Relaxed structures: SnSi5

One point defect at a time was put into SnSi5: Si vacancy (site 3 of 5); Sn interstitial; Li interstitial. The perfect cell has 36 atoms. Its lattice was held, and the atoms relaxed.

A neutral Sn interstitial in SnSi5 (Cmc21), 36-atom cell, relaxed in r2SCAN:
37
Lattice="5.9215 5.6019 0 -5.9215 5.6019 0 0 0 12.8702" pbc="T T T"
Si 2.007 2.819 0.86
Si -0.033 8.421 0.86
Si -1.974 2.922 0.965
Si 1.987 5.216 1.199
Si -1.974 5.269 1.166
Si -0.013 10.818 1.199
Si -3.953 6.316 1.983
Si 0.006 6.316 1.983
Si 3.948 6.327 1.999
Sn -1.974 8.929 2.922
Si -3.936 6.336 4.329
Si -0.012 6.336 4.329
Si 3.948 6.25 4.317
Si -1.974 5.454 5.299
Si 1.963 5.456 5.295
Si 0.011 11.058 5.295
Sn -1.974 2.921 5.619
Sn 1.96 2.933 5.706
Sn 0.013 8.535 5.706
Si -0.04 2.746 7.314
Si -1.974 8.338 7.327
Si 2.014 8.348 7.314
Si 0 0.398 7.623
Si -1.974 5.988 7.634
Si 1.974 6 7.623
Si -3.955 4.879 8.427
Si 0.008 4.879 8.427
Si 3.948 4.885 8.411
Si -3.961 4.874 10.775
Si 0.013 4.874 10.775
Si 3.948 4.895 10.763
Si -0.006 0.161 11.738
Si -1.974 5.748 11.699
Si 1.98 5.763 11.738
Sn -1.974 8.254 12.022
Sn -0.052 2.686 12.146
Sn 2.026 8.288 12.146

A neutral Sn interstitial in SnSi5 (Cmc21), 36-atom cell, relaxed in PBEsol:
37
Lattice="5.9032 5.5816 0 -5.9032 5.5816 0 0 0 12.8277" pbc="T T T"
Si 1.995 2.828 0.86
Si -0.027 8.409 0.86
Si -1.968 2.909 0.97
Si 1.977 5.198 1.202
Si -1.968 5.255 1.171
Si -0.009 10.779 1.202
Si -3.937 6.306 1.971
Si 0.002 6.306 1.971
Si 3.935 6.301 1.978
Sn -1.968 8.818 2.985
Si 3.935 6.201 4.292
Si -3.914 6.313 4.308
Si -0.021 6.313 4.308
Si -1.968 5.436 5.285
Si 1.952 5.44 5.275
Si 0.016 11.022 5.275
Sn -1.968 2.899 5.569
Sn 1.955 2.919 5.685
Sn 0.013 8.5 5.685
Si -0.054 2.736 7.286
Si -1.968 8.305 7.311
Si 2.022 8.318 7.286
Si -0.001 0.396 7.597
Si -1.968 5.964 7.614
Si 1.969 5.978 7.597
Si -3.944 4.86 8.39
Si 0.008 4.86 8.39
Si 3.935 4.867 8.377
Si -3.949 4.866 10.734
Si 0.014 4.866 10.734
Si 3.935 4.889 10.725
Si -0.004 0.162 11.705
Si -1.968 5.729 11.665
Si 1.972 5.744 11.705
Sn -1.968 8.237 11.991
Sn -0.056 2.683 12.1
Sn 2.023 8.264 12.1

A neutral Li interstitial in SnSi5 (Cmc21), 36-atom cell, relaxed in r2SCAN:
37
Lattice="5.9215 5.6019 0 -5.9215 5.6019 0 0 0 12.8702" pbc="T T T"
Si -1.974 2.888 0.886
Si 1.983 2.859 0.877
Si -0.009 8.461 0.877
Si -1.974 5.238 1.189
Si 1.972 5.235 1.195
Si 0.002 10.837 1.195
Si -3.939 6.33 1.991
Si -0.008 6.33 1.991
Si 3.948 6.361 1.987
Li -1.974 9.198 2.845
Si -3.941 6.313 4.34
Si -0.007 6.313 4.34
Si 3.948 6.335 4.34
Si -1.974 5.437 5.29
Si 1.976 5.435 5.277
Si -0.002 11.037 5.277
Sn -1.974 2.926 5.694
Sn 1.981 2.909 5.697
Sn -0.007 8.511 5.697
Si -0.002 2.713 7.323
Si -1.974 8.315 7.34
Si 1.976 8.315 7.323
Si -0.002 0.357 7.618
Si -1.974 5.959 7.629
Si 1.976 5.959 7.618
Si -3.953 4.852 8.422
Si 0.005 4.852 8.422
Si 3.948 4.86 8.422
Si -3.955 4.873 10.776
Si 0.007 4.873 10.776
Si 3.948 4.884 10.774
Si -0.003 0.153 11.729
Si -1.974 5.746 11.72
Si 1.977 5.755 11.729
Sn -0.009 2.674 12.121
Sn -1.974 8.268 12.091
Sn 1.983 8.276 12.121

A neutral Li interstitial in SnSi5 (Cmc21), 36-atom cell, relaxed in PBEsol:
37
Lattice="5.9032 5.5816 0 -5.9032 5.5816 0 0 0 12.8277" pbc="T T T"
Si -1.968 2.88 0.886
Si 1.979 2.851 0.874
Si -0.011 8.433 0.874
Si -1.968 5.219 1.188
Si 1.967 5.213 1.2
Si 0 10.795 1.2
Si -3.927 6.311 1.976
Si -0.009 6.311 1.976
Si 3.935 6.336 1.973
Li -1.968 9.119 2.899
Si -3.927 6.289 4.319
Si -0.008 6.289 4.319
Si 3.935 6.312 4.319
Si -1.968 5.424 5.278
Si 1.971 5.421 5.259
Si -0.003 11.003 5.259
Sn -1.968 2.915 5.669
Sn 1.978 2.898 5.672
Sn -0.01 8.48 5.672
Si -0.002 2.705 7.295
Si -1.968 8.286 7.318
Si 1.969 8.287 7.295
Si -0.001 0.359 7.594
Si -1.968 5.939 7.61
Si 1.969 5.94 7.594
Si -3.942 4.835 8.386
Si 0.006 4.835 8.386
Si 3.935 4.845 8.386
Si -3.944 4.858 10.736
Si 0.009 4.858 10.736
Si 3.935 4.872 10.734
Si -0.003 0.148 11.696
Si -1.968 5.721 11.683
Si 1.971 5.73 11.696
Sn -1.968 8.242 12.044
Sn -0.01 2.667 12.078
Sn 1.978 8.249 12.078
